Relaxed structures: Hg4Cr2As3I3

Biaxial strain was applied to Hg4Cr2As3I3 in the (100) plane. Positive strain is tensile. Indices refer to the conventional cell of the ordered crystal (Pm). The atoms and the rest of the lattice relaxed, so that the only stress is the imposed one.

Hg4Cr2As3I3 (Pm), -1.5% biaxial strain in the (100) plane, spin-polarized, relaxed in PBEsol (VASP):
{"group": "Pm", "cell": {"a": 7.741, "b": 4.45, "c": 10.359, "beta": 91.2}, "sites": [["As", "1a", 0.3493, 0, 0.886], ["As", "1a", 0.9878, 0, 0.2756], ["As", "1b", 0.1925, 0.5, 0.6362], ["Cr", "1a", 0.3163, 0, 0.6531], ["Cr", "1b", 0.8781, 0.5, 0.6543], ["Hg", "1a", 0.1157, 0, 0.0526], ["Hg", "1a", 0.6642, 0, 0.2524], ["Hg", "1b", 0.0456, 0.5, 0.4029], ["Hg", "1b", 0.4935, 0.5, 0.9331], ["I", "1a", 0.6649, 0, 0.5875], ["I", "1b", 0.4224, 0.5, 0.252], ["I", "1b", 0.8696, 0.5, 0.9142]]}

Hg4Cr2As3I3 (Pm), -0.75% biaxial strain in the (100) plane, spin-polarized, relaxed in PBEsol (VASP):
{"group": "Pm", "cell": {"a": 7.671, "b": 4.484, "c": 10.442, "beta": 91.47}, "sites": [["As", "1a", 0.3468, 0, 0.8868], ["As", "1a", 0.9909, 0, 0.2771], ["As", "1b", 0.1959, 0.5, 0.6357], ["Cr", "1a", 0.3148, 0, 0.6552], ["Cr", "1b", 0.8787, 0.5, 0.653], ["Hg", "1a", 0.1137, 0, 0.0538], ["Hg", "1a", 0.6642, 0, 0.2549], ["Hg", "1b", 0.0467, 0.5, 0.4031], ["Hg", "1b", 0.4902, 0.5, 0.9309], ["I", "1a", 0.6644, 0, 0.5876], ["I", "1b", 0.423, 0.5, 0.2504], ["I", "1b", 0.8706, 0.5, 0.9113]]}

Hg4Cr2As3I3 (Pm), +0.75% biaxial strain in the (100) plane, spin-polarized, relaxed in PBEsol (VASP):
{"group": "Pm", "cell": {"a": 7.534, "b": 4.552, "c": 10.6, "beta": 91.97}, "sites": [["As", "1a", 0.3424, 0, 0.8882], ["As", "1a", 0.9972, 0, 0.28], ["As", "1b", 0.2019, 0.5, 0.6351], ["Cr", "1a", 0.3109, 0, 0.6588], ["Cr", "1b", 0.8792, 0.5, 0.6508], ["Hg", "1a", 0.1109, 0, 0.0565], ["Hg", "1a", 0.6642, 0, 0.2587], ["Hg", "1b", 0.049, 0.5, 0.4035], ["Hg", "1b", 0.484, 0.5, 0.9268], ["I", "1a", 0.6632, 0, 0.5877], ["I", "1b", 0.4242, 0.5, 0.2479], ["I", "1b", 0.8728, 0.5, 0.9059]]}

Hg4Cr2As3I3 (Pm), +1.5% biaxial strain in the (100) plane, spin-polarized, relaxed in PBEsol (VASP):
{"group": "Pm", "cell": {"a": 7.47, "b": 4.585, "c": 10.679, "beta": 92.21}, "sites": [["As", "1a", 0.0005, 0, 0.2814], ["As", "1a", 0.3401, 0, 0.8887], ["As", "1b", 0.2043, 0.5, 0.6348], ["Cr", "1a", 0.3092, 0, 0.6603], ["Cr", "1b", 0.879, 0.5, 0.65], ["Hg", "1a", 0.11, 0, 0.058], ["Hg", "1a", 0.6644, 0, 0.2601], ["Hg", "1b", 0.05, 0.5, 0.4038], ["Hg", "1b", 0.4808, 0.5, 0.9249], ["I", "1a", 0.6629, 0, 0.5876], ["I", "1b", 0.4251, 0.5, 0.2468], ["I", "1b", 0.8736, 0.5, 0.9035]]}

Hg4Cr2As3I3 (Pm), +1.5% biaxial strain in the (100) plane, other dimensions held, spin-polarized, relaxed in PBEsol (VASP):
{"group": "Pm", "cell": {"a": 7.602, "b": 4.585, "c": 10.679, "beta": 91.75}, "sites": [["As", "1a", 0.0015, 0, 0.2805], ["As", "1a", 0.3386, 0, 0.8873], ["As", "1b", 0.1994, 0.5, 0.6343], ["Cr", "1a", 0.308, 0, 0.6588], ["Cr", "1b", 0.879, 0.5, 0.6509], ["Hg", "1a", 0.1093, 0, 0.0561], ["Hg", "1a", 0.6704, 0, 0.263], ["Hg", "1b", 0.0535, 0.5, 0.4026], ["Hg", "1b", 0.4779, 0.5, 0.9245], ["I", "1a", 0.6621, 0, 0.5898], ["I", "1b", 0.433, 0.5, 0.2475], ["I", "1b", 0.8673, 0.5, 0.9045]]}
